Relaxed structures: SnSe2

Superlattices of SnSe2 and TiSe2 were built with (001) interfaces. Each has n planes of Sn and then n of Ti, and n was varied. Each stands free: its atoms and lattice relaxed, so the two kinds of layer share one in-plane lattice. The two pure crystals are given unstrained, in the same structure.

SnSe2 (I-42d), relaxed in PW91 (VASP) (doubtful: it relaxed to a cell whose proportions differ from the given one's by over 8%):
{"group": "I-42d", "cell": {"a": 6.269, "c": 10.489}, "sites": [["Se", "8d", 0.2494, 0.25, 0.625], ["Sn", "4a", 0, 0, 0]]}

TiSnSe4 (I-4), 1 + 1 superlattice, relaxed in PBEsol (ABINIT):
{"group": "I-4", "cell": {"a": 5.638, "c": 10.596}, "sites": [["Se", "8g", 0.226, 0.2391, 0.3663], ["Sn", "2a", 0, 0, 0], ["Ti", "2d", 0, 0.5, 0.75]]}

TiSnSe4 (I-4), 1 + 1 superlattice, relaxed in PW91 (VASP):
{"group": "I-4", "cell": {"a": 5.986, "c": 10.621}, "sites": [["Se", "8g", 0.24, 0.7499, 0.6338], ["Sn", "2a", 0, 0, 0], ["Ti", "2d", 0, 0.5, 0.75]]}

TiSe2 (I-42d), relaxed in PBEsol (ABINIT):
{"group": "I-42d", "cell": {"a": 5.582, "c": 10.375}, "sites": [["Se", "8d", 0.2416, 0.25, 0.625], ["Ti", "4a", 0, 0, 0]]}

TiSe2 (I-42d), relaxed in PW91 (VASP):
{"group": "I-42d", "cell": {"a": 5.899, "c": 10.543}, "sites": [["Se", "8d", 0.2333, 0.25, 0.125], ["Ti", "4a", 0, 0, 0]]}
